Relaxed structures: Hf2CrIn

Films of Hf2CrIn with (110) faces were cut to different thicknesses. Each has the bulk's composition, and bare surfaces. Indices refer to the conventional cell of the ordered crystal (P4/mmm). The in-plane lattice was held at the bulk's, and all atoms relaxed.

Hf2CrIn (P4/mmm), relaxed in PBEsol (our DFT code):
{"group": "P4/mmm", "cell": {"a": 3.258, "c": 6.981}, "sites": [["Cr", "1c", 0.5, 0.5, 0], ["Hf", "2g", 0, 0, 0.2124], ["In", "1d", 0.5, 0.5, 0.5]]}

The (110) surface of Hf2CrIn (P4/mmm), 4.6 Å film, relaxed in PBEsol (our DFT code) (doubtful: the cells may be in different spin or electronic states, so their differences needn't come from the stated change):
8
Lattice="6.9858 0 0 0 4.6065 0 0 0 15.2998" pbc="T T F"
In 3.493 0 6.417
Hf 1.461 2.303 6.532
Hf 5.525 2.303 6.532
Cr 0 0 6.739
Cr 0 2.303 8.561
Hf 1.461 0 8.768
Hf 5.525 0 8.768
In 3.493 2.303 8.882

The (110) surface of Hf2CrIn (P4/mmm), 4.6 Å film, relaxed in r2SCAN (VASP) (doubtful: the cells may be in different spin or electronic states, so their differences needn't come from the stated change):
8
Lattice="6.8672 0 0 0 4.6905 0 0 0 15.2998" pbc="T T F"
In 3.434 0 6.385
Hf 1.452 2.345 6.518
Hf 5.415 2.345 6.518
Cr 0 0 6.723
Cr 0 2.345 8.577
Hf 1.452 0 8.782
Hf 5.415 0 8.782
In 3.434 2.345 8.915

The (110) surface of Hf2CrIn (P4/mmm), 6.9 Å film, spin-polarized, relaxed in PBEsol (our DFT code):
12
Lattice="6.9858 0 0 0 4.6065 0 0 0 17.5996" pbc="T T F"
In 3.493 0 6.315
Hf 1.453 2.303 6.501
Hf 5.533 2.303 6.501
Cr 0 0 6.68
Hf 1.531 0 8.8
Hf 5.455 0 8.8
Cr 0 2.303 8.8
In 3.493 2.303 8.8
Cr 0 0 10.919
Hf 1.453 2.303 11.099
Hf 5.533 2.303 11.099
In 3.493 0 11.285

The (110) surface of Hf2CrIn (P4/mmm), 6.9 Å film, spin-polarized, relaxed in r2SCAN (VASP) (doubtful):
12
Lattice="6.8672 0 0 0 4.6905 0 0 0 17.5996" pbc="T T F"
In 3.434 0 6.004
Hf 1.573 2.345 6.478
Hf 5.294 2.345 6.478
Cr 0 0 6.703
Hf 1.68 0 8.8
Hf 5.187 0 8.8
Cr 0 2.345 8.8
In 3.434 2.345 8.8
Cr 0 0 10.897
Hf 1.573 2.345 11.122
Hf 5.294 2.345 11.122
In 3.434 0 11.596

The (110) surface of Hf2CrIn (P4/mmm), 9.2 Å film, relaxed in PBEsol (our DFT code) (doubtful: the cells may be in different spin or electronic states, so their differences needn't come from the stated change):
16
Lattice="6.9858 0 0 0 4.6065 0 0 0 19.8995" pbc="T T F"
In 3.493 0 6.311
Hf 1.439 2.303 6.498
Hf 5.547 2.303 6.498
Cr 0 0 6.702
Hf 1.502 0 8.763
Hf 5.484 0 8.763
Cr 0 2.303 8.807
In 3.493 2.303 8.782
Cr 0 0 11.092
In 3.493 0 11.117
Hf 1.502 2.303 11.137
Hf 5.484 2.303 11.137
Cr 0 2.303 13.198
Hf 1.439 0 13.401
Hf 5.547 0 13.401
In 3.493 2.303 13.589

The (110) surface of Hf2CrIn (P4/mmm), 9.2 Å film, relaxed in r2SCAN (VASP) (doubtful: the cells may be in different spin or electronic states, so their differences needn't come from the stated change):
16
Lattice="6.8672 0 0 0 4.6905 0 0 0 19.8995" pbc="T T F"
In 3.434 0 6.214
Hf 1.44 2.345 6.453
Hf 5.427 2.345 6.453
Cr 0 0 6.619
Hf 1.488 0 8.739
Hf 5.379 0 8.739
Cr 0 2.345 8.798
In 3.434 2.345 8.778
Cr 0 0 11.101
In 3.434 0 11.121
Hf 1.488 2.345 11.16
Hf 5.379 2.345 11.16
Cr 0 2.345 13.28
Hf 1.44 0 13.447
Hf 5.427 0 13.447
In 3.434 2.345 13.685

The (110) surface of Hf2CrIn (P4/mmm), 11.5 Å film, spin-polarized, relaxed in PBEsol (our DFT code):
20
Lattice="6.9858 0 0 0 4.6065 0 0 0 22.1993" pbc="T T F"
In 3.493 0 6.322
Hf 1.448 2.303 6.502
Hf 5.538 2.303 6.502
Cr 0 0 6.684
Hf 1.511 0 8.793
Hf 5.475 0 8.793
Cr 0 2.303 8.776
In 3.493 2.303 8.761
Cr 0 0 11.1
In 3.493 0 11.1
Hf 1.485 2.303 11.1
Hf 5.5 2.303 11.1
Hf 1.511 0 13.406
Hf 5.475 0 13.406
Cr 0 2.303 13.423
In 3.493 2.303 13.438
Cr 0 0 15.515
Hf 1.448 2.303 15.698
Hf 5.538 2.303 15.698
In 3.493 0 15.877

The (110) surface of Hf2CrIn (P4/mmm), 11.5 Å film, spin-polarized, relaxed in r2SCAN (VASP) (doubtful):
20
Lattice="6.8672 0 0 0 4.6905 0 0 0 22.1993" pbc="T T F"
In 3.434 0 6.023
Hf 1.566 2.345 6.431
Hf 5.301 2.345 6.431
Cr 0 0 6.539
Hf 1.533 0 8.745
Hf 5.334 0 8.745
Cr 0 2.345 8.669
In 3.434 2.345 8.765
Cr 0 0 11.1
In 3.434 0 11.1
Hf 1.472 2.345 11.1
Hf 5.395 2.345 11.1
In 3.434 2.345 13.434
Hf 1.533 0 13.455
Hf 5.334 0 13.455
Cr 0 2.345 13.53
Cr 0 0 15.66
Hf 1.566 2.345 15.768
Hf 5.301 2.345 15.768
In 3.434 0 16.176
